Relaxed structures: Al2NP

In Al2NP, one N atom in 9 (site 1 of 3) was replaced by C, O or Si. All runs used one cell of 36 atoms, in which the atoms and the lattice relaxed.

Al2NP (P3m1), relaxed in LDA (VASP):
{"group": "P3m1", "cell": {"a": 3.447, "c": 17.137}, "sites": [["Al", "1a", 0, 0, 0.1323], ["Al", "1a", 0, 0, 0.5261], ["Al", "1a", 0, 0, 0.8605], ["Al", "1b", "1/3", "2/3", 0.3298], ["Al", "1b", "1/3", "2/3", 0.6638], ["Al", "1b", "1/3", "2/3", 0.9972], ["N", "1a", 0, 0, 0.6363], ["N", "1a", 0, 0, 0.9707], ["N", "1b", "1/3", "2/3", 0.106], ["P", "1a", 0, 0, 0.2701], ["P", "1b", "1/3", "2/3", 0.4662], ["P", "1b", "1/3", "2/3", 0.8009]]}

C substituting for N (site 1 of 3) in Al2NP (P3m1), 1 in 9, spin-polarized, relaxed in LDA (VASP):
{"group": "P31m", "cell": {"a": 5.921, "c": 17.457}, "sites": [["Al", "1a", 0, 0, 0.3276], ["Al", "1a", 0, 0, 0.6661], ["Al", "1a", 0, 0, 0.9992], ["Al", "2b", "1/3", "2/3", 0.336], ["Al", "2b", "1/3", "2/3", 0.6631], ["Al", "2b", "1/3", "2/3", 0.9982], ["Al", "3c", 0, 0.3271, 0.5277], ["Al", "3c", 0, 0.3347, 0.131], ["Al", "3c", 0, 0.337, 0.8601], ["C", "1a", 0, 0, 0.1092], ["N", "2b", "1/3", "2/3", 0.1055], ["N", "3c", 0, 0.3303, 0.6356], ["N", "3c", 0, 0.3405, 0.9669], ["P", "1a", 0, 0, 0.4628], ["P", "1a", 0, 0, 0.8003], ["P", "2b", "1/3", "2/3", 0.4696], ["P", "2b", "1/3", "2/3", 0.7968], ["P", "3c", 0, 0.3423, 0.271]]}

O substituting for N (site 1 of 3) in Al2NP (P3m1), 1 in 9, relaxed in LDA (VASP):
36
Lattice="0.0468 6.0582 0.0017 -5.3168 -3.0696 -0.0035 0.0084 0.0049 16.6853" pbc="T T T"
Al -3.432 -1.972 0.003
O -2.99 -1.717 1.735
N -1.928 1.07 1.749
N 0.002 3.867 1.75
Al -0.437 -0.244 1.9
Al -3.52 0.086 2.246
Al -1.647 2.98 2.248
P -5.272 -3.035 4.229
P -3.508 -0.005 4.567
P -1.72 3.036 4.569
Al -3.602 -2.071 5.433
Al -1.665 0.962 5.428
Al -5.277 1.08 5.426
P -3.581 -2.058 7.779
P -1.767 0.986 7.775
P 0.009 4.048 7.777
Al -3.538 -0.021 8.76
Al -0.013 0.001 8.784
Al -1.748 3.018 8.762
N -3.54 -0.026 10.655
N -0.014 0.001 10.659
N -1.753 3.019 10.657
Al -3.571 -2.053 11.063
Al -1.752 0.994 11.082
Al 0.024 4.057 11.084
P -3.651 -2.099 13.433
P -1.725 0.951 13.483
P 0 4.102 13.485
Al -3.545 -0.053 14.328
Al -1.78 3.028 14.33
Al -0.003 0.007 14.631
N -3.546 -0.053 16.216
N -1.78 3.027 16.217
N -5.243 -3.018 16.572
Al -1.916 1.098 16.579
Al 0.032 3.863 16.58

Si substituting for N (site 1 of 3) in Al2NP (P3m1), 1 in 9, spin-polarized, relaxed in LDA (VASP):
{"group": "P31m", "cell": {"a": 6.011, "c": 17.496}, "sites": [["Al", "1a", 0, 0, 0.3167], ["Al", "1a", 0, 0, 0.6679], ["Al", "1a", 0, 0, 0.99], ["Al", "2b", "1/3", "2/3", 0.3446], ["Al", "2b", "1/3", "2/3", 0.6592], ["Al", "2b", "1/3", "2/3", 0.9944], ["Al", "3c", 0, 0.3151, 0.5275], ["Al", "3c", 0, 0.3439, 0.8563], ["Al", "3c", 0, 0.3973, 0.1364], ["N", "2b", "1/3", "2/3", 0.1033], ["N", "3c", 0, 0.3235, 0.6351], ["N", "3c", 0, 0.351, 0.9629], ["P", "1a", 0, 0, 0.4557], ["P", "1a", 0, 0, 0.8029], ["P", "2b", "1/3", "2/3", 0.4767], ["P", "2b", "1/3", "2/3", 0.7928], ["P", "3c", 0, 0.3615, 0.2753], ["Si", "1a", 0, 0, 0.1247]]}
